Computed properties of SrMg2SbBi (P3m1)

This crystal was modelled from BaMg2SbBi (P3m1) by replacing Ba by Sr.

We optimised the atoms and lattice with plane-wave r2SCAN in our DFT code, keeping the symmetry. We then ran the hybrid HSE06 (VASP) on the result.

Computing times, on virtual CPUs of a shared AMD EPYC server
Method | k-points | One run
r2SCAN (our DFT code) | 6×6×3 | 24 s on 1 CPU
r2SCAN (VASP) | 6×6×3 | not given
GLLB-SC (GPAW) | 6×6×3 | not given
MS-B86bl (VASP) | 6×6×3 | not given
HSE06 (VASP) | 3×3×2 | not given
DD-RSH-CAM (VASP) | 3×3×2 | not given
One run is the wall time to compute the 5-atom cell from scratch, at fixed geometry with those k-points, plus any analysis of its bands, orbitals and charges, which differs between methods. One run of DD-RSH-CAM (VASP) leaves out the run for its permittivity.

Spin-orbit coupling is left out of the properties listed below, though the crystal holds Bi and Sb. For the thermal conductivity, force constants were fitted to randomly displaced supercells, with k-meshes of their own, for the phonons' Boltzmann equation with three-phonon, four-phonon and isotope scattering. The crystal is perfect, ordered and at its 0 K volume, and conduction and scattering by electrons are left out. With r2SCAN or PBEsol, half of about 90 measured crystals came within a fifth and nine in ten within a factor of 2, not counting the softest and most anharmonic, for which no value is given. A random alloy can conduct several times less than an ordered one, and tens of times less if its masses differ widely. A learned potential lacks long-range dipole forces, and is typically 10 to 25% from DFT.

Trigonal, P3m1 (No. 156), with a = 4.768 Å, c = 7.929 Å
Mg 1b (1/3, 2/3, 0.367), 1c (2/3, 1/3, 0.619)
Sb 1c (2/3, 1/3, 0.254)
Sr 1a (0, 0, 0.000)
Bi 1b (1/3, 2/3, 0.741)

Method | Band gap (eV) | Formation energy (eV/atom) | Volume per atom (Å³) | Mean lattice thermal conductivity at 300 K (W/(m K))
r2SCAN | 1.26 | −0.847 | 31.22 | 4.70
HSE06 | 1.41 | n/a | n/a | n/a

In r2SCAN the gap is indirect; the valence edge is mainly Bi p and Sb p; the conduction edge is mainly Sr d and Mg s. The machine-learned potential PET-OMAD-S disagrees on the mean lattice thermal conductivity at 300 K, giving 3.02 W/(m K). GLLB-SC in the program GPAW disagrees on the band gap, giving 1.91 eV.

At 0 K, r2SCAN finds no imaginary vibration at the zone centre.